Relaxed structures: BaIn2O4

Biaxial strain was applied to BaIn2O4 in the (100) plane. Positive strain is tensile. Indices refer to the conventional cell of the ordered crystal (P21/m). The atoms and the rest of the lattice relaxed, so that the only stress is the imposed one.

BaIn2O4 (P21/m), relaxed in PBEsol (VASP):
{"group": "P2_1/m", "cell": {"a": 6.363, "b": 4.356, "c": 8.029, "beta": 101.21}, "sites": [["Ba", "2e", 0.2316, 0.75, 0.4266], ["In", "2e", 0.156, 0.25, 0.1128], ["In", "2e", 0.3455, 0.75, 0.8668], ["O", "2e", 0.0384, 0.75, 0.6907], ["O", "2e", 0.1459, 0.75, 0.0713], ["O", "2e", 0.3626, 0.25, 0.9298], ["O", "2e", 0.4409, 0.25, 0.3147]]}

BaIn2O4 (P21/m), -1.6% biaxial strain in the (100) plane, relaxed in r2SCAN (VASP):
{"group": "P2_1/m", "cell": {"a": 6.438, "b": 4.288, "c": 7.965, "beta": 100.27}, "sites": [["Ba", "2e", 0.234, 0.75, 0.4292], ["In", "2e", 0.1546, 0.25, 0.1123], ["In", "2e", 0.3471, 0.75, 0.8663], ["O", "2e", 0.0427, 0.75, 0.6934], ["O", "2e", 0.1443, 0.75, 0.0706], ["O", "2e", 0.3642, 0.25, 0.9289], ["O", "2e", 0.4367, 0.25, 0.3128]]}

BaIn2O4 (P21/m), -1.6% biaxial strain in the (100) plane, relaxed in PBEsol (VASP):
{"group": "P2_1/m", "cell": {"a": 6.412, "b": 4.286, "c": 7.9, "beta": 100.24}, "sites": [["Ba", "2e", 0.2342, 0.75, 0.4288], ["In", "2e", 0.1547, 0.25, 0.1132], ["In", "2e", 0.347, 0.75, 0.865], ["O", "2e", 0.0418, 0.75, 0.6902], ["O", "2e", 0.1447, 0.75, 0.0711], ["O", "2e", 0.3647, 0.25, 0.9284], ["O", "2e", 0.4367, 0.25, 0.3164]]}

BaIn2O4 (P21/m), -0.8% biaxial strain in the (100) plane, relaxed in r2SCAN (VASP):
{"group": "P2_1/m", "cell": {"a": 6.412, "b": 4.323, "c": 8.03, "beta": 100.69}, "sites": [["Ba", "2e", 0.2328, 0.75, 0.4281], ["In", "2e", 0.1551, 0.25, 0.1121], ["In", "2e", 0.3465, 0.75, 0.8672], ["O", "2e", 0.0413, 0.75, 0.6937], ["O", "2e", 0.1448, 0.75, 0.0706], ["O", "2e", 0.3633, 0.25, 0.9296], ["O", "2e", 0.4385, 0.25, 0.312]]}

BaIn2O4 (P21/m), -0.8% biaxial strain in the (100) plane, relaxed in PBEsol (VASP):
{"group": "P2_1/m", "cell": {"a": 6.386, "b": 4.321, "c": 7.964, "beta": 100.67}, "sites": [["Ba", "2e", 0.2331, 0.75, 0.4277], ["In", "2e", 0.1552, 0.25, 0.113], ["In", "2e", 0.3464, 0.75, 0.8659], ["O", "2e", 0.0404, 0.75, 0.6904], ["O", "2e", 0.1452, 0.75, 0.0712], ["O", "2e", 0.3637, 0.25, 0.9291], ["O", "2e", 0.4385, 0.25, 0.3156]]}

BaIn2O4 (P21/m), +0.8% biaxial strain in the (100) plane, relaxed in r2SCAN (VASP):
{"group": "P2_1/m", "cell": {"a": 6.368, "b": 4.393, "c": 8.16, "beta": 101.79}, "sites": [["Ba", "2e", 0.2301, 0.75, 0.4256], ["In", "2e", 0.1569, 0.25, 0.1117], ["In", "2e", 0.3446, 0.75, 0.8689], ["O", "2e", 0.037, 0.75, 0.6943], ["O", "2e", 0.1462, 0.75, 0.0705], ["O", "2e", 0.3611, 0.25, 0.931], ["O", "2e", 0.4436, 0.25, 0.3102]]}

BaIn2O4 (P21/m), +0.8% biaxial strain in the (100) plane, relaxed in PBEsol (VASP):
{"group": "P2_1/m", "cell": {"a": 6.342, "b": 4.39, "c": 8.093, "beta": 101.77}, "sites": [["Ba", "2e", 0.2302, 0.75, 0.4253], ["In", "2e", 0.1569, 0.25, 0.1126], ["In", "2e", 0.3445, 0.75, 0.8676], ["O", "2e", 0.0362, 0.75, 0.691], ["O", "2e", 0.1467, 0.75, 0.0712], ["O", "2e", 0.3614, 0.25, 0.9304], ["O", "2e", 0.4435, 0.25, 0.3138]]}

BaIn2O4 (P21/m), +1.6% biaxial strain in the (100) plane, relaxed in r2SCAN (VASP):
{"group": "P2_1/m", "cell": {"a": 6.351, "b": 4.428, "c": 8.225, "beta": 102.45}, "sites": [["Ba", "2e", 0.2284, 0.75, 0.4241], ["In", "2e", 0.1581, 0.25, 0.1114], ["In", "2e", 0.3433, 0.75, 0.8697], ["O", "2e", 0.0341, 0.75, 0.6947], ["O", "2e", 0.147, 0.75, 0.0703], ["O", "2e", 0.3599, 0.25, 0.9316], ["O", "2e", 0.4469, 0.25, 0.3093]]}

BaIn2O4 (P21/m), +1.6% biaxial strain in the (100) plane, relaxed in PBEsol (VASP):
{"group": "P2_1/m", "cell": {"a": 6.325, "b": 4.425, "c": 8.157, "beta": 102.5}, "sites": [["Ba", "2e", 0.2282, 0.75, 0.4239], ["In", "2e", 0.1583, 0.25, 0.1123], ["In", "2e", 0.3431, 0.75, 0.8684], ["O", "2e", 0.0329, 0.75, 0.6912], ["O", "2e", 0.1477, 0.75, 0.0711], ["O", "2e", 0.3601, 0.25, 0.9309], ["O", "2e", 0.4471, 0.25, 0.3128]]}

BaIn2O4 (P21/m), +1.6% biaxial strain in the (100) plane, other dimensions held, relaxed in r2SCAN (VASP):
{"group": "P2_1/m", "cell": {"a": 6.393, "b": 4.428, "c": 8.225, "beta": 101.37}, "sites": [["Ba", "2e", 0.2309, 0.75, 0.4245], ["In", "2e", 0.1558, 0.25, 0.1112], ["In", "2e", 0.3454, 0.75, 0.87], ["O", "2e", 0.0394, 0.75, 0.6961], ["O", "2e", 0.1453, 0.75, 0.0698], ["O", "2e", 0.362, 0.25, 0.9331], ["O", "2e", 0.442, 0.25, 0.3091]]}

BaIn2O4 (P21/m), +1.6% biaxial strain in the (100) plane, other dimensions held, relaxed in PBEsol (VASP):
{"group": "P2_1/m", "cell": {"a": 6.367, "b": 4.425, "c": 8.157, "beta": 101.38}, "sites": [["Ba", "2e", 0.2311, 0.75, 0.4246], ["In", "2e", 0.1558, 0.25, 0.1123], ["In", "2e", 0.3453, 0.75, 0.8688], ["O", "2e", 0.0385, 0.75, 0.6927], ["O", "2e", 0.1457, 0.75, 0.0706], ["O", "2e", 0.3622, 0.25, 0.9326], ["O", "2e", 0.4422, 0.25, 0.3127]]}
